Relaxed structures: Ga2NAs

Films of Ga2NAs with (11-20) faces were cut to different thicknesses. Each has the bulk's composition, and bare surfaces. Indices refer to the conventional cell of the ordered crystal (P3m1). The in-plane lattice was held at the bulk's, and all atoms relaxed.

The (11-20) surface of Ga2NAs (P3m1), 3.6 Å film, relaxed in r2SCAN (VASP):
8
Lattice="6.0062 0 0 0 6.2138 0 0 0 14.7852" pbc="T T F"
As 5.153 3.366 5.952
Ga 3.021 3.366 7.038
Ga 0.243 1.812 7.392
N 2.094 1.813 7.393
Ga 0.243 4.919 7.393
N 2.094 4.919 7.392
Ga 3.021 0.259 7.747
As 5.153 0.259 8.833

The (11-20) surface of Ga2NAs (P3m1), 5.4 Å film, relaxed in r2SCAN (VASP):
12
Lattice="6.0062 0 0 0 6.2138 0 0 0 16.5705" pbc="T T F"
As 5.229 2.9 6.025
Ga 0.282 4.938 6.644
N 2.133 5.097 6.785
Ga 3.013 3.433 6.892
Ga 2.66 0.068 8.285
As 5.155 0.083 8.285
N 2.206 2.137 8.285
Ga 0.197 2.259 8.285
Ga 3.013 3.433 9.679
N 2.133 5.097 9.786
Ga 0.282 4.938 9.927
As 5.229 2.9 10.546

The (11-20) surface of Ga2NAs (P3m1), 7.1 Å film, relaxed in r2SCAN (VASP):
16
Lattice="6.0062 0 0 0 6.2138 0 0 0 18.3557" pbc="T T F"
As 5.212 2.974 5.864
Ga 0.283 4.877 6.782
Ga 3.1 3.383 7.036
N 2.124 5.004 7.048
Ga 0.229 2.204 8.007
N 2.202 2.102 8.236
Ga 2.685 0.086 8.339
As 5.187 0.083 8.34
Ga 2.685 3.193 10.017
As 5.187 3.19 10.015
N 2.202 5.209 10.119
Ga 0.229 5.311 10.349
Ga 3.1 0.276 11.32
N 2.124 1.897 11.308
Ga 0.283 1.77 11.573
As 5.212 6.081 12.492
